FeCoO3 (R-3)

This crystal was modelled from FeNiO3 (R3) by replacing Ni by Co.

Structure relaxed by PBE in the program GPAW. Also run on that structure: r2SCAN (VASP). Relaxed separately: the machine-learned potential PET-OMat-S.

Computing times, on virtual CPUs of a shared server
Method | k-points | One run
PBE (GPAW) | 8×8×8 | 6.5 min on 8 CPUs
r2SCAN (VASP) | 8×8×8 | not given
PET-OMat-S | n/a | under 1 s on 1 CPU
One run is the wall time to compute the 10-atom cell from scratch, at fixed geometry with those k-points, plus any analysis of its bands, orbitals and charges, which differs between methods.

The density of states is a broadened average over interpolated bands, and can be 20% or more from the value at the Fermi level itself. PBE often misses the gap of magnetic compounds like this one. Bulk FeCoO3 was computed with one antiparallel order, which can lower its symmetry. At its relaxed geometry under PBE, the parallel order ends within 15 meV per magnetic atom, so the true order is left open.

The crystal is trigonal, R-3 (No. 148, hexagonal axes), with a = 4.902 Å, c = 13.567 Å. Its sites are O 18f (0.3645, 0.0173, 0.0794); Fe 6c (0, 0, 0.1441); Co 6c (0, 0, 0.3418).

Property | Method and value
Formation energy (eV/atom) | PBE gives −1.065
Spin moment per atom (μB) | PBE gives 0.73, r2SCAN gives 0.20
Volume per atom (Å³) | PBE gives 9.41, PET-OMat-S gives 9.59
Bulk modulus (GPa) | PET-OMat-S gives 191
Density of states at E_F (states/eV per atom) | PBE gives 0.81, r2SCAN gives 0.67

It has no band gap in PBE, and the states at the Fermi level are mainly Fe d and Co d.

At 0 K, PET-OMat-S finds no imaginary vibration in a supercell of 80 atoms.